Magnetic moments of AgVF6 (P42nm)

The starting structure is that of LiFeF6 (P42nm), with Fe replaced by V, and Li replaced by Ag.

VASP relaxed the atoms and the lattice in PBE+U, with PBE PAW potentials (F, V_pv, Ag), a 520 eV cutoff, Gaussian smearing of 0.05 eV, U = 3.25 eV on V d and 4×4×2 k-points along the computed cell's own vectors. r2SCAN was run once at that geometry, with no U, from the same starting spins. The spins are collinear and spin–orbit coupling is left out, so no moment has an orbital part. An atom's moment is the part within a sphere round it, so the atoms' moments needn't add up to the cell's.

Computing times, on virtual CPUs of a shared Intel Xeon server
Method | k-points | Work | Runs | Total CPU time
PBE+U (VASP) | 4×4×2 | 1 cell of 16 atoms, relaxed | 4 | 43 min
r2SCAN (VASP) | 4×4×2 | 1 cell of 16 atoms, fixed geometry | 1 | 45 min
A total includes any relaxation, mostly from another method's geometry, and further runs for band edges, spin states, other properties or references, whose cells and meshes can differ.

The PBE+U formation energy is against the pure elements, each relaxed by the same method but with no U on V. It includes the fitted corrections of Wang et al. (2021) that the Materials Project uses: −0.462 eV for each F and −1.700 eV for each V. In a test on known compounds, such values lay typically 0.05 eV per atom from measured enthalpies, and over 0.18 in one case of ten. It doesn't show whether the crystal is stable against other compounds.

Property | Method and value
Net spin moment of the 16-atom cell | PBE+U gives 0.00 μB, r2SCAN gives 0.00 μB
Formation energy | PBE+U gives −2.491 eV/atom
Volume | PBE+U gives 17.39 Å³ per atom

In PBE+U the state given has no atom with a moment of 0.1 μB or more, and a gap at the computed k-points. Its spins started with sizes of 3 μB on V. The crystal was first relaxed from a start with parallel spins, and one other pattern of signs was then tried at that geometry. That ended with much the same moments as the first. An order that wasn't tried may lie lower. The relaxation kept the symmetry of the atoms and their starting spins. Any distortions of under 0.02 Å were then averaged out.

The crystal is tetragonal (P42nm). Its 16-atom cell in POSCAR format:
AgVF6
1.0
5.3273 0 0
0 5.3273 0
0 0 9.8062
F V Ag
12 2 2
Direct
0.2578 0.7422 0.1604
0.7422 0.2578 0.1604
0.2422 0.2422 0.6604
0.7578 0.7578 0.6604
0.8343 0.1657 0.7973
0.1657 0.8343 0.7973
0.6657 0.6657 0.2973
0.3343 0.3343 0.2973
0.1751 0.8249 0.5335
0.8249 0.1751 0.5335
0.3249 0.3249 0.0335
0.6751 0.6751 0.0335
0.5 0.5 0.1619
0 0 0.6619
0.5 0.5 0.5226
0 0 0.0226

Spin moments in μB, in the same order of atoms:
PBE+U: 0.00 0.00 0.00 0.00 0.00 0.00 0.00 0.00 0.00 0.00 0.00 0.00 0.00 0.00 0.00 0.00
r2SCAN: 0.00 0.00 0.00 0.00 0.00 0.00 0.00 0.00 0.00 0.00 0.00 0.00 0.00 0.00 0.00 0.00